Crystal record: SrCaOTe (R3m)

This crystal was built from SrCaOSe (R3m; itself made from CaO by substitution) by replacing Se by Te.

We optimised the atoms and lattice with plane-wave PBEsol in VASP, keeping the symmetry. We then ran the hybrid HSE06@PBE (GPAW) and rSCAN (VASP) on the result. For comparison we relaxed it with the machine-learned potential SevenNet-l3i5.

Computing times, on virtual CPUs of a shared server
Method | k-points | One run
PBEsol (VASP) | 9×9×9 | not given
rSCAN (VASP) | 9×9×9 | not given
HSE06@PBE (GPAW) | 5×5×5 | 10 min on 4 CPUs
SevenNet-l3i5 | n/a | under 1 s on 1 CPU
One run is the wall time to compute the 4-atom cell from scratch, at fixed geometry with those k-points, plus any analysis of its bands, orbitals and charges, which differs between methods.

A machine-learned potential finds that this structure, once disturbed, distorts and gains at least 131 meV per atom. Spin-orbit coupling is left out of the properties listed below, though the crystal holds Te.

Trigonal, R3m (No. 160, hexagonal axes), with a = 3.975 Å, c = 20.445 Å
O 3a (0, 0, 0.2488)
Ca 3a (0, 0, 0.5169)
Te 3a (0, 0, 0.7546)
Sr 3a (0, 0, 0.9797)

Sr has 3 O at 2.64 and 3 Te at 3.19 Å; Ca has 3 O at 2.66 and 3 Te at 3.01 Å.

Property | Method and value
Band gap (eV) | PBEsol gives 0.69, HSE06@PBE gives 1.63, rSCAN gives 1.08
Formation energy (eV/atom) | PBEsol gives −2.020, SevenNet-l3i5 gives −1.974
Volume per atom (Å³) | PBEsol gives 23.32, SevenNet-l3i5 gives 24.55
Harmonic-mean electron mass (m_e) | PBEsol gives 0.412
Harmonic-mean hole mass (m_e) | PBEsol gives 0.36

In PBEsol the gap is indirect; the valence edge is mainly Te p; the conduction edge is mainly Ca d and Sr d.

At 0 K, SevenNet-l3i5 finds it unstable against strain.